Hexagonal NaIn2 from first principles

NaIn2 was derived from SrIn2 (P63/mmc) by replacing Sr by Na.

The DFT code relaxed the cell in PBEsol, with the DFT code's soft PAW datasets, plane waves to 420 eV, Gaussian smearing of 0.1 eV. A copy was also relaxed with the machine-learned potential PET-MAD-S 1.6.

Computing times, on virtual CPUs of a shared Intel Xeon (Granite Rapids) server
Method | k-points | One run
PBEsol | 9×9×5 | 12 s on 1 CPU
r2SCAN | 9×9×5 | 24 s on 1 CPU
PET-MAD-S 1.6 | n/a | under 1 s on 1 CPU
One run is the wall time to compute the 6-atom cell from scratch, at fixed geometry with those k-points, plus any analysis of its bands, orbitals and charges, which differs between methods.

The plasma energy is the unscreened one, from the bands' slopes on the Fermi surface, which was sampled on a fine grid of its own, and not on the k-mesh. It is not the plasmon's energy, which is shifted by transitions between bands. Among metals that have been measured, Drude fits to optical data mostly come within 10% of such values for simple and noble metals. They are up to about 40% lower for transition metals and their compounds, and lower still for strongly correlated ones. The mean over directions is a root mean square, and can be far from the value in any one direction: here the values in the basal plane and along c differ by a factor of up to 1.9. The product ρλ of resistivity and mean free path follows from the Fermi surface alone, which was sampled on a fine grid of its own, and not on the k-mesh. It assumes one mean free path λ for all electrons, and gives neither ρ nor λ by itself. The smaller it is, the less resistivity a thin film's or wire's surfaces add. As a guide to real films it is rough: among metals that have been measured, fits to resistivity against thickness match it for some, and are larger for most, at times tenfold. The mean over directions is a harmonic one, and can be far from the value in any one direction: here the values in the basal plane and along c differ by a factor of up to 2.6.

data_NaIn2
_symmetry_space_group_name_H-M 'P63/mmc'
_symmetry_Int_Tables_number 194
_cell_length_a 5.007
_cell_length_b 5.007
_cell_length_c 7.123
_cell_angle_alpha 90
_cell_angle_beta 90
_cell_angle_gamma 120
loop_
_atom_site_label
_atom_site_fract_x
_atom_site_fract_y
_atom_site_fract_z
Na1 0 0 0.25
In1 0.6667 0.3333 0.0264

At 0 K, PBEsol finds no imaginary vibration at the zone centre.

Property | Method and value
Formation energy (eV/atom) | PBEsol gives −0.128, PET-MAD-S 1.6 gives −0.248
Volume per atom (Å³) | PBEsol gives 25.77, PET-MAD-S 1.6 gives 26.17
Drude plasma energy (mean over directions), in eV | PBEsol gives 5.76
Resistivity times mean free path, ρλ (mean over directions), in 10⁻¹⁶ Ω m² | PBEsol gives 14.7

It has no band gap in PBEsol.